Relaxed structures: CuSnF6

In CuSnF6, every Cu atom was replaced by Mn, Co, Ni or Zn. Each began in the structure of CuSnF6, and the atoms and the lattice relaxed within its symmetry.

MnSnF6 (started in P-1), spin-polarized, not the ground state, relaxed in PBEsol (our DFT code):
{"group": "R-3", "cell": {"a": 5.478, "c": 14.112}, "sites": [["F", "18f", 0.0084, 0.5972, 0.248], ["Mn", "3a", 0, 0, 0], ["Sn", "3b", 0, 0, 0.5]]}

MnSnF6 (started in P-1), spin-polarized, not the ground state, relaxed in r2SCAN (our DFT code):
{"group": "R-3", "cell": {"a": 5.295, "c": 14.284}, "sites": [["F", "18f", 0.0109, 0.3858, 0.247], ["Mn", "3a", 0, 0, 0], ["Sn", "3b", 0, 0, 0.5]]}

CoSnF6 (R-3), spin-polarized, relaxed in HSE06 (our DFT code):
{"group": "R-3", "cell": {"a": 5.418, "c": 13.768}, "sites": [["Co", "3a", 0, 0, 0], ["F", "18f", 0.0076, 0.5981, 0.2489], ["Sn", "3b", 0, 0, 0.5]]}

NiSnF6 (R-3), spin-polarized, relaxed in HSE06 (our DFT code):
{"group": "R-3", "cell": {"a": 5.302, "c": 13.772}, "sites": [["F", "18f", 0.0035, 0.3993, 0.2491], ["Ni", "3a", 0, 0, 0], ["Sn", "3b", 0, 0, 0.5]]}

ZnSnF6 (R-3), relaxed in HSE06 (our DFT code):
{"group": "R-3", "cell": {"a": 5.395, "c": 13.859}, "sites": [["F", "18f", 0.0057, 0.5945, 0.2486], ["Sn", "3b", 0, 0, 0.5], ["Zn", "3a", 0, 0, 0]]}

ZnSnF6 (R-3), relaxed in AM05 (SIESTA) (doubtful: it relaxed to a cell whose proportions differ from the given one's by over 8%):
{"group": "R-3", "cell": {"a": 5.017, "c": 14.065}, "sites": [["F", "18f", 0.0023, 0.6571, 0.2495], ["Sn", "3b", 0, 0, 0.5], ["Zn", "3a", 0, 0, 0]]}

MnSnF6 (P-1), held on the lattice of CuSnF6, spin-polarized, relaxed in HSE06 (our DFT code):
{"group": "P-1", "cell": {"a": 5.256, "b": 5.373, "c": 5.449, "alpha": 62.14, "beta": 89.9, "gamma": 61.96}, "sites": [["F", "2i", 0.1351, 0.0993, 0.2804], ["F", "2i", 0.2808, 0.106, 0.763], ["F", "2i", 0.3629, 0.4744, 0.2551], ["Mn", "1a", 0, 0, 0], ["Sn", "1f", 0.5, 0, 0.5]]}

MnSnF6 (P-1), held on the lattice of CuSnF6, spin-polarized, relaxed in PBEsol (our DFT code):
{"group": "P-1", "cell": {"a": 5.104, "b": 5.197, "c": 5.41, "alpha": 62.75, "beta": 89.77, "gamma": 62.12}, "sites": [["F", "2i", 0.1138, 0.1238, 0.2727], ["F", "2i", 0.2733, 0.1323, 0.7599], ["F", "2i", 0.382, 0.4822, 0.2521], ["Mn", "1a", 0, 0, 0], ["Sn", "1f", 0.5, 0, 0.5]]}

MnSnF6 (P-1), held on the lattice of CuSnF6, spin-polarized, relaxed in r2SCAN (our DFT code):
{"group": "P-1", "cell": {"a": 5.023, "b": 5.08, "c": 5.404, "alpha": 63.19, "beta": 89.69, "gamma": 62.09}, "sites": [["F", "2i", 0.106, 0.1382, 0.2718], ["F", "2i", 0.2725, 0.1469, 0.7546], ["F", "2i", 0.3977, 0.4811, 0.2532], ["Mn", "1a", 0, 0, 0], ["Sn", "1f", 0.5, 0, 0.5]]}

MnSnF6 (P-1), held on the lattice of CuSnF6, spin-polarized, relaxed in r2SCAN+rVV10 (our DFT code):
{"group": "P-1", "cell": {"a": 4.922, "b": 4.943, "c": 5.376, "alpha": 63.79, "beta": 89.6, "gamma": 62.02}, "sites": [["F", "2i", 0.0949, 0.1525, 0.2703], ["F", "2i", 0.2701, 0.1622, 0.7524], ["F", "2i", 0.4103, 0.4837, 0.2526], ["Mn", "1a", 0, 0, 0], ["Sn", "1f", 0.5, 0, 0.5]]}
